Orthorhombic Y6Au5Sn from first principles

The starting structure is a calculated one from the Alexandria database (agm006132581).

Method
We optimised the atoms and lattice with plane-wave r2SCAN in our DFT code, keeping the symmetry. We then ran the hybrid HSE06 (our DFT code) on the result. For comparison we relaxed it with PBEsol (our DFT code) and the machine-learned potential PET-OMat-S.

Computing times, on virtual CPUs of a shared AMD EPYC server
Method | k-points | One run
r2SCAN (our DFT code) | 7×7×5 | 1.9 min on 1 CPU
r2SCAN (VASP) | 7×7×5 | not given
PBEsol (our DFT code) | 7×7×5 | 68 s on 1 CPU
r2SCAN+D3(BJ) (our DFT code) | 7×7×5 | 57 s on 2 CPUs
HSE06 (our DFT code) | 7×7×5 | 48 s on 16 CPUs
HISS (our DFT code) | 7×7×5 | 45 s on 16 CPUs
PET-OMat-S | n/a | under 1 s on 1 CPU
One run is the wall time to compute the 12-atom cell from scratch, at fixed geometry with those k-points, plus any analysis of its bands, orbitals and charges, which differs between methods.

HSE06 tends to make a metal's bands too wide and its moments too large, so a GGA is often nearer to measurement. The density of states is a broadened average over interpolated bands, and can be 20% or more from the value at the Fermi level itself.

Structure
data_Y6Au5Sn
_symmetry_space_group_name_H-M 'Cmmm'
_symmetry_Int_Tables_number 65
_cell_length_a 5.096
_cell_length_b 15.327
_cell_length_c 7.28
_cell_angle_alpha 90
_cell_angle_beta 90
_cell_angle_gamma 90
loop_
_atom_site_label
_atom_site_fract_x
_atom_site_fract_y
_atom_site_fract_z
Y1 0 0 0.2411
Y2 0 0.3293 0.2458
Sn1 0 0.5 0.5
Au1 0 0.5 0
Au2 0 0.166 0
Au3 0 0.1631 0.5

Stability
At 0 K, PBEsol finds no imaginary vibration at the zone centre.

Properties
Property | Method and value
Formation energy (eV/atom) | r2SCAN gives −0.902, PBEsol gives −0.844, PET-OMat-S gives −0.851
Volume per atom (Å³) | r2SCAN gives 23.69, PBEsol gives 22.95, PET-OMat-S gives 24.00
Bulk modulus (GPa) | PBEsol gives 90, PET-OMat-S gives 77
Density of states within 0.4 eV of E_F (states/eV per atom) | r2SCAN gives 0.61, HSE06 gives 0.49, PBEsol gives 0.74
Shear modulus (GPa) | PBEsol gives 29, PET-OMat-S gives 27
Debye temperature from elasticity (K) | PBEsol gives 203, PET-OMat-S gives 196
Highest phonon at Γ (cm⁻¹) | PBEsol gives 175, PET-OMat-S gives 165

It has no band gap in r2SCAN. It has none in HSE06 or HISS either.